Relaxed structures: Ga3NAsSb

One point defect at a time was put into Ga3NAsSb: Ga vacancy (site 1 of 3); Sb-on-Ga antisite (site 1 of 3); N interstitial. The perfect cell has 36 atoms. Its lattice was held, and the atoms relaxed.

A neutral Ga vacancy (site 1 of 3) in Ga3NAsSb (Cm), 36-atom cell, relaxed in r2SCAN:
35
Lattice="-6.4022 -5.7526 -0.0246 6.4022 -5.7526 0.0246 -4.6184 0 9.7433" pbc="T T T"
Ga 0.311 -7.73 0.196
Ga 0.311 -3.775 0.196
Sb -2.34 -7.677 0.335
Sb 4.502 -5.753 0.294
Sb -2.34 -3.828 0.335
Ga 3.069 -7.546 1.758
Ga 3.069 -3.959 1.758
Ga -3.342 -5.753 1.865
N 1.146 -7.604 1.955
N 1.146 -3.901 1.955
N -5.168 -5.753 2.248
Ga -5.758 -7.512 2.825
Ga 0.683 -5.753 2.797
Ga -5.758 -3.993 2.825
As -1.693 -9.593 3.615
As -1.625 -5.753 3.649
As -1.693 -1.912 3.615
Ga -1.978 -7.668 5.124
Ga -8.427 -5.753 5.087
Ga -1.978 -3.837 5.124
Sb -4.626 -7.72 5.216
Sb 1.739 -5.753 5.231
Sb -4.626 -3.785 5.216
Ga -5.644 -5.753 6.671
Ga 0.766 -7.687 6.821
N -7.582 -5.753 6.846
Ga 0.766 -3.818 6.821
N -1.179 -7.69 6.895
N -1.179 -3.815 6.895
Ga -1.753 -9.608 7.739
Ga -1.753 -1.897 7.739
Ga -1.613 -5.753 7.829
As -3.983 -5.753 8.491
As -4.06 -9.802 8.63
As -4.06 -1.703 8.63

A neutral Ga vacancy (site 1 of 3) in Ga3NAsSb (Cm), 36-atom cell, relaxed in PBEsol:
35
Lattice="-6.3896 -5.7019 -0.015 6.3896 -5.7019 0.015 -4.6239 0 9.7627" pbc="T T T"
Ga 0.316 -7.681 0.184
Ga 0.316 -3.723 0.184
Sb -2.329 -7.618 0.33
Sb 4.554 -5.702 0.289
Sb -2.329 -3.786 0.33
Ga 3.057 -7.463 1.761
Ga 3.057 -3.941 1.761
Ga -3.35 -5.702 1.863
N 1.128 -7.574 1.962
N 1.128 -3.83 1.962
N -5.18 -5.702 2.228
Ga 0.643 -9.619 2.809
Ga 0.668 -5.702 2.8
Ga 0.643 -1.785 2.809
As -1.689 -9.502 3.613
As -1.689 -1.902 3.613
As -1.637 -5.702 3.652
Ga -1.981 -7.602 5.144
Ga -8.402 -5.702 5.1
Ga -1.981 -3.802 5.144
Sb -4.629 -7.671 5.209
Sb 1.735 -5.702 5.235
Sb -4.629 -3.733 5.209
Ga -5.64 -5.702 6.69
N -1.198 -7.625 6.921
Ga 0.748 -7.631 6.868
N -7.578 -5.702 6.869
N -1.198 -3.779 6.921
Ga 0.748 -3.773 6.868
Ga -1.772 -9.529 7.745
Ga -1.772 -1.874 7.745
Ga -1.607 -5.702 7.852
As -3.979 -5.702 8.513
As -4.07 -9.787 8.684
As -4.07 -1.616 8.684

A neutral Sb-on-Ga antisite (site 1 of 3) in Ga3NAsSb (Cm), 36-atom cell, relaxed in r2SCAN:
36
Lattice="-6.4022 -5.7526 -0.0246 6.4022 -5.7526 0.0246 -4.6184 0 9.7433" pbc="T T T"
Ga 0.291 -7.649 0.287
Sb -6.182 -5.753 0.289
Sb 3.775 -5.753 0.342
Ga 0.291 -3.856 0.287
Sb -2.339 -7.669 0.367
Sb -2.339 -3.837 0.367
Ga 3.092 -7.712 1.845
Ga -3.228 -5.753 1.841
Ga 3.092 -3.793 1.845
N 1.145 -7.661 2.04
N 1.145 -3.844 2.04
N -5.169 -5.753 2.13
Ga 0.701 -9.505 2.919
Ga 0.702 -5.753 2.875
Ga 0.701 -2 2.919
As -1.655 -9.599 3.657
As -1.619 -5.753 3.688
As -1.655 -1.907 3.657
Ga -2.011 -7.685 5.107
Ga -8.402 -5.753 5.102
Ga -2.011 -3.82 5.107
Sb -4.638 -7.663 5.277
Sb 1.776 -5.753 5.26
Sb -4.638 -3.842 5.277
Ga 0.756 -7.656 6.633
Ga 0.756 -3.849 6.633
Ga -5.629 -5.753 6.673
N -1.173 -7.675 6.872
N -7.572 -5.753 6.866
N -1.173 -3.83 6.872
Ga -1.674 -5.753 7.607
Ga -1.578 -9.602 7.71
Ga -1.578 -1.903 7.71
As -3.958 -9.488 8.438
As -3.958 -2.017 8.438
As -3.978 -5.753 8.532

A neutral Sb-on-Ga antisite (site 1 of 3) in Ga3NAsSb (Cm), 36-atom cell, relaxed in PBEsol:
36
Lattice="-6.3896 -5.7019 -0.015 6.3896 -5.7019 0.015 -4.6239 0 9.7627" pbc="T T T"
Ga 0.3 -7.59 0.296
Sb -6.189 -5.702 0.3
Sb 3.733 -5.702 0.314
Ga 0.3 -3.814 0.296
Sb -2.327 -7.598 0.36
Sb -2.327 -3.806 0.36
Ga 3.078 -7.648 1.856
Ga -3.229 -5.702 1.866
Ga 3.078 -3.756 1.856
N 1.137 -7.608 2.054
N 1.137 -3.796 2.054
N -5.16 -5.702 2.161
Ga 0.703 -9.449 2.917
Ga 0.705 -5.702 2.861
Ga 0.703 -1.954 2.917
As -1.65 -9.521 3.655
As -1.607 -5.702 3.689
As -1.65 -1.882 3.655
Ga -2.005 -7.623 5.114
Ga -8.393 -5.702 5.129
Ga -2.005 -3.781 5.114
Sb -4.626 -7.588 5.286
Sb 1.767 -5.702 5.254
Sb -4.626 -3.816 5.286
Ga 0.737 -7.591 6.655
Ga -5.637 -5.702 6.722
Ga 0.737 -3.812 6.655
N -1.187 -7.621 6.886
N -7.578 -5.702 6.895
N -1.187 -3.783 6.886
Ga -1.693 -5.702 7.587
Ga -1.591 -9.518 7.713
Ga -1.591 -1.886 7.713
As -3.963 -9.396 8.441
As -3.963 -2.008 8.441
As -3.978 -5.702 8.552

A neutral N interstitial in Ga3NAsSb (Cm), 36-atom cell, relaxed in r2SCAN:
37
Lattice="-6.4022 -5.7526 -0.0246 6.4022 -5.7526 0.0246 -4.6184 0 9.7433" pbc="T T T"
Ga 0.349 -7.635 0.139
Ga -6.139 -5.761 0.23
Sb -2.26 -3.785 0.211
Sb -2.299 -7.684 0.348
Ga 0.409 -3.859 0.299
Sb 4.058 -5.648 0.396
Ga 3.094 -7.644 1.67
Ga -3.272 -5.707 1.705
N 1.163 -7.683 1.887
N -5.206 -5.681 1.933
Ga 3.206 -3.786 1.944
N 1.245 -3.81 2.051
Ga 0.691 -9.547 2.738
Ga 0.76 -5.745 2.812
Ga 0.776 -1.892 2.814
As -1.616 -5.732 3.534
As -1.582 -1.914 3.482
As -1.58 -9.538 3.783
Sb -4.432 -3.282 4.945
Ga -8.386 -5.833 5.01
Ga -1.855 -3.818 5
Sb -4.57 -7.519 5.197
Ga -1.905 -7.541 5.169
Sb 1.806 -6.056 5.215
N -5.861 -3.852 6.263
Ga 0.871 -3.887 6.506
Ga -5.656 -5.665 6.728
N -1.079 -7.075 6.788
N -7.597 -6.118 6.826
N -1.078 -3.783 6.793
Ga -6.102 -2.373 7.405
Ga -1.588 -5.517 7.712
Ga -1.612 -2.112 7.723
Ga -8.238 -4.673 7.915
As -4.027 -9.627 8.456
As -3.915 -5.699 8.495
As -3.953 -1.942 8.566

A neutral N interstitial in Ga3NAsSb (Cm), 36-atom cell, relaxed in PBEsol:
37
Lattice="-6.3896 -5.7019 -0.015 6.3896 -5.7019 0.015 -4.6239 0 9.7627" pbc="T T T"
Ga 0.348 -7.553 0.145
Ga -6.128 -5.712 0.237
Sb -2.23 -3.727 0.188
Sb -2.293 -7.615 0.349
Ga 0.435 -3.818 0.301
Sb 4.046 -5.59 0.391
Ga 3.077 -7.574 1.687
Ga -3.278 -5.643 1.708
N 1.147 -7.606 1.899
N -5.206 -5.625 1.947
Ga 3.203 -3.745 1.973
N 1.244 -3.776 2.063
Ga 0.685 -9.458 2.736
Ga -5.614 -7.569 2.788
Ga 0.761 -5.691 2.809
As -1.62 -5.686 3.526
As -1.586 -1.897 3.482
As -1.569 -9.458 3.802
Ga -8.381 -5.788 5.038
Ga -1.853 -3.789 5.008
Sb -4.43 -3.235 4.964
Sb -4.558 -7.462 5.199
Ga -1.896 -7.478 5.181
Sb 1.788 -6.011 5.227
N -5.889 -3.823 6.247
Ga 0.857 -3.854 6.521
Ga -5.66 -5.628 6.738
N -1.052 -6.988 6.776
N -7.591 -6.083 6.841
N -1.086 -3.753 6.802
Ga -6.138 -2.397 7.465
Ga -1.596 -5.465 7.723
Ga -1.623 -2.105 7.736
Ga -8.251 -4.668 7.958
As -4.043 -9.532 8.477
As -3.918 -5.643 8.498
As -3.955 -1.921 8.56
